Relaxed structures: Pd2Si

In Pd2Si, one Pd atom in 18 (4-fold site) was replaced by Zn or Ag. All runs used one cell of 27 atoms, in which the atoms and the lattice relaxed.

Zn substituting for Pd (4-fold site) in Pd2Si (P31m), 1 in 18, relaxed in PBEsol (VASP):
27
Lattice="3.2526 5.6337 -3.391 3.2819 -5.6519 -3.3933 -6.5357 0.0163 -3.3933" pbc="T T T"
Si 0.055 0.095 -8.469
Si -0.009 -3.731 -6.794
Si -3.227 -1.873 -6.794
Si 3.128 -1.906 -6.792
Pd -0.849 -1.471 -6.83
Si -3.214 1.756 -6.792
Pd 1.73 0.035 -6.745
Pd -0.835 1.515 -6.745
Pd 4.043 -0.116 -5.189
Pd -2.122 3.443 -5.189
Pd -1.952 -3.381 -5.081
Pd 1.21 -2.245 -5.094
Pd -2.549 -0.075 -5.094
Si -0.013 -0.022 -5.064
Pd 1.31 2.269 -4.963
Pd 2.437 -4.105 -3.405
Si 0.029 -3.754 -3.384
Si -3.266 -1.851 -3.384
Pd 1.775 -0.064 -3.417
Pd -4.774 0.058 -3.405
Pd -0.943 1.505 -3.417
Zn 2.375 4.113 -3.403
Pd -0.861 -1.491 -3.338
Pd 1.312 2.272 -1.818
Si 0.048 0.083 -1.735
Pd 1.167 -2.243 -1.593
Pd -2.526 -0.111 -1.593

Ag substituting for Pd (4-fold site) in Pd2Si (P31m), 1 in 18, relaxed in PBEsol (VASP):
27
Lattice="3.2529 5.6342 -3.4323 3.2481 -5.6326 -3.4343 -6.502 -0.0034 -3.4343" pbc="T T T"
Si 0.053 0.091 -8.549
Si 3.148 -1.894 -6.872
Pd -0.862 -1.493 -6.924
Si -3.214 1.779 -6.872
Pd 1.724 0.017 -6.818
Pd -0.847 1.501 -6.818
Si 3.264 1.886 -6.816
Si 0.001 3.77 -6.816
Pd 1.194 -2.263 -5.158
Pd -2.557 -0.098 -5.158
Pd 3.987 0.01 -5.181
Pd -1.985 3.457 -5.181
Pd -1.954 -3.384 -5.13
Si -0.031 -0.054 -5.139
Pd 1.278 2.213 -5.089
Si 3.27 -1.89 -3.468
Pd 1.741 -0.05 -3.474
Pd -0.914 1.483 -3.474
Si -3.272 1.887 -3.468
Pd 2.418 -4.121 -3.446
Pd -0.865 -1.499 -3.363
Pd -4.778 0.033 -3.446
Ag 2.391 4.141 -3.449
Si 0.039 0.068 -1.766
Pd 1.282 2.221 -1.8
Pd 1.295 -2.214 -1.683
Pd -2.565 0.015 -1.683
